Computed properties of TaTiHfNb3Si4 (Pm)

This crystal was derived from TiNb2Si2 (P4/mbm) by replacing 50% of the Ti by Ta in an ordered pattern, then replacing 25% of the Nb by Hf in an ordered pattern.

Method
The geometry is from r2SCAN (500 eV cutoff) under symmetry constraints. Values from PBEsol and the machine-learned potential PET-OMat-S follow a separate relaxation.

Computing times, on virtual CPUs of a shared AMD EPYC server
Method | k-points | One run
r2SCAN | 5×5×10 | 1.8 min on 1 CPU
PBEsol | 5×5×10 | 69 s on 1 CPU
r2SCAN+D3(BJ) | 5×5×10 | 57 s on 1 CPU
PET-OMat-S | n/a | under 1 s on 1 CPU
One run is the wall time to compute the 10-atom cell from scratch, at fixed geometry with those k-points, plus any analysis of its bands, orbitals and charges, which differs between methods.

The density of states is a broadened average over interpolated bands, and can be 20% or more from the value at the Fermi level itself.

Properties
Property | Method and value
Formation energy (eV/atom) | r2SCAN gives −0.792, PBEsol gives −0.802, PET-OMat-S gives −0.723
Volume per atom (Å³) | r2SCAN gives 15.96, PBEsol gives 15.71, PET-OMat-S gives 16.19
Bulk modulus (GPa) | PBEsol gives 193, PET-OMat-S gives 176
Density of states within 0.4 eV of E_F (states/eV per atom) | r2SCAN gives 0.34, PBEsol gives 0.39
Shear modulus (GPa) | PBEsol gives 128, PET-OMat-S gives 109
Debye temperature from elasticity (K) | PBEsol gives 514, PET-OMat-S gives 475

It has no band gap in r2SCAN, and the states at the Fermi level are mainly Nb d and Ti d.

Stability
At 0 K, r2SCAN finds no imaginary vibration at the zone centre. Its r2SCAN energy of mixing from TaTiNb4Si4 and TaTiHf4Si4 in the P4/m structure is −12 meV/atom.

Structure
The crystal is monoclinic, Pm (No. 6), with a = 6.717 Å, b = 3.536 Å, c = 6.722 Å, β = 90.4°. Its sites are Si 1a (0.621, 0, 0.874), 1a (0.375, 0, 0.130), 1a (0.872, 0, 0.372), 1a (0.132, 0, 0.624); Ta 1a (0.001, 0, 0.000); Ti 1a (0.501, 0, 0.499); Hf 1b (0.828, 1/2, 0.673); Nb 1b (0.173, 1/2, 0.324), 1b (0.671, 1/2, 0.172), 1b (0.325, 1/2, 0.831).